Relaxed structures: CoTiO3

In CoTiO3, one Ti atom in 8 was replaced by Nb, Sn or Hf. All runs used one cell of 40 atoms, in which the atoms and the lattice relaxed.

Nb substituting for Ti in CoTiO3 (R-3), 1 in 8, spin-polarized, relaxed in PBE:
{"group": "R3", "cell": {"a": 10.159, "c": 14.072}, "sites": [["Co", "3a", 0, 0, 0.3475], ["Co", "3a", 0, 0, 0.6454], ["Co", "9b", 0.0019, 0.4996, 0.3529], ["Co", "9b", 0.1675, 0.3391, 0.9832], ["Nb", "3a", 0, 0, 0.8552], ["O", "9b", 0.0075, 0.8498, 0.2452], ["O", "9b", 0.0084, 0.3236, 0.5792], ["O", "9b", 0.0087, 0.8258, 0.5788], ["O", "9b", 0.0157, 0.6746, 0.0872], ["O", "9b", 0.0166, 0.1759, 0.0867], ["O", "9b", 0.1598, 0.0103, 0.7549], ["O", "9b", 0.1605, 0.485, 0.0863], ["O", "9b", 0.1712, 0.6808, 0.5817], ["Ti", "3a", 0, 0, 0.1446], ["Ti", "9b", 0.0022, 0.5007, 0.8542], ["Ti", "9b", 0.0084, 0.5051, 0.1455]]}

Sn substituting for Ti in CoTiO3 (R-3), 1 in 8, spin-polarized, relaxed in PBE:
{"group": "R3", "cell": {"a": 10.204, "c": 14.027}, "sites": [["Co", "3a", 0, 0, 0.3513], ["Co", "3a", 0, 0, 0.6431], ["Co", "9b", 0.0002, 0.5005, 0.3541], ["Co", "9b", 0.1675, 0.8306, 0.9807], ["O", "9b", 0.0072, 0.8266, 0.5782], ["O", "9b", 0.0082, 0.3247, 0.5794], ["O", "9b", 0.0094, 0.8522, 0.2463], ["O", "9b", 0.017, 0.1756, 0.0872], ["O", "9b", 0.0185, 0.6763, 0.0867], ["O", "9b", 0.1603, 0.4838, 0.086], ["O", "9b", 0.1621, 0.6837, 0.5833], ["O", "9b", 0.1632, 0.0105, 0.7533], ["Sn", "3a", 0, 0, 0.8548], ["Ti", "3a", 0, 0, 0.1442], ["Ti", "9b", 0.0028, 0.4996, 0.8553], ["Ti", "9b", 0.0087, 0.5066, 0.145]]}

Hf substituting for Ti in CoTiO3 (R-3), 1 in 8, spin-polarized, relaxed in PBE:
{"group": "R3", "cell": {"a": 10.203, "c": 14.018}, "sites": [["Co", "3a", 0, 0, 0.3515], ["Co", "3a", 0, 0, 0.6443], ["Co", "9b", 0.0024, 0.5012, 0.3535], ["Co", "9b", 0.1672, 0.8302, 0.9809], ["Hf", "3a", 0, 0, 0.8566], ["O", "9b", 0.0063, 0.8271, 0.5784], ["O", "9b", 0.0079, 0.3492, 0.246], ["O", "9b", 0.0091, 0.8517, 0.2462], ["O", "9b", 0.017, 0.1753, 0.0866], ["O", "9b", 0.0175, 0.6757, 0.0869], ["O", "9b", 0.1606, 0.4837, 0.0863], ["O", "9b", 0.1633, 0.0115, 0.753], ["O", "9b", 0.1643, 0.6867, 0.583], ["Ti", "3a", 0, 0, 0.1442], ["Ti", "9b", 0.0018, 0.4993, 0.8552], ["Ti", "9b", 0.0072, 0.5056, 0.145]]}
